Relaxed structures: HfO2

Films of HfO2 with (001) faces were cut to different thicknesses. Each has the bulk's composition, and bare surfaces. The in-plane lattice was held at the bulk's, and all atoms relaxed.

The (001) surface of HfO2 (P21/c), 5.2 Å film, relaxed in PBEsol (VASP):
12
Lattice="5.0776 0 0 0 5.1567 0 0 0 17.9724" pbc="T T F"
O 0.071 0.894 6.767
O 2.61 3.473 6.767
Hf 1.306 2.159 7.612
Hf 3.845 4.738 7.612
O 2.773 1.068 8.403
O 0.234 3.646 8.403
O 0.645 1.511 9.569
O 3.184 4.089 9.569
Hf 2.112 0.419 10.361
Hf 4.65 2.997 10.361
O 3.347 1.684 11.206
O 0.808 4.262 11.206

The (001) surface of HfO2 (P21/c), 7.8 Å film, relaxed in PBEsol (VASP):
18
Lattice="5.0776 0 0 0 5.1567 0 0 0 20.5582" pbc="T T F"
O 0.032 0.993 6.701
O 2.571 3.571 6.701
Hf 1.262 2.253 7.561
Hf 3.801 4.832 7.56
O 2.727 1.16 8.383
O 0.188 3.738 8.383
O 0.489 1.485 9.435
O 3.028 4.063 9.435
Hf 1.929 0.396 10.279
Hf 4.467 2.975 10.279
O 3.368 1.485 11.123
O 0.829 4.063 11.123
O 1.13 1.16 12.175
O 3.669 3.738 12.175
Hf 2.595 2.253 12.998
Hf 0.056 4.832 12.998
O 3.825 0.993 13.857
O 1.286 3.571 13.857

The (001) surface of HfO2 (P21/c), 10.3 Å film, relaxed in PBEsol (VASP):
24
Lattice="5.0776 0 0 0 5.1567 0 0 0 23.1441" pbc="T T F"
O 2.736 3.648 6.625
O 0.411 1.01 6.91
Hf 3.964 4.908 7.523
Hf 1.594 2.374 7.734
O 0.141 3.628 8.278
O 3.161 1.29 8.636
O 2.864 3.946 9.199
O 0.847 1.607 9.62
Hf 4.327 2.806 10.081
Hf 2.067 0.244 10.433
O 0.485 4.171 10.883
O 3.612 1.317 11.346
O 3.224 3.84 11.798
O 1.273 0.986 12.261
Hf 4.769 4.913 12.711
Hf 2.508 2.35 13.063
O 0.911 3.549 13.524
O 3.972 1.211 13.945
O 3.675 3.867 14.508
O 1.617 1.529 14.866
Hf 0.164 2.783 15.41
Hf 2.872 0.249 15.621
O 1.347 4.147 16.234
O 4.1 1.509 16.519
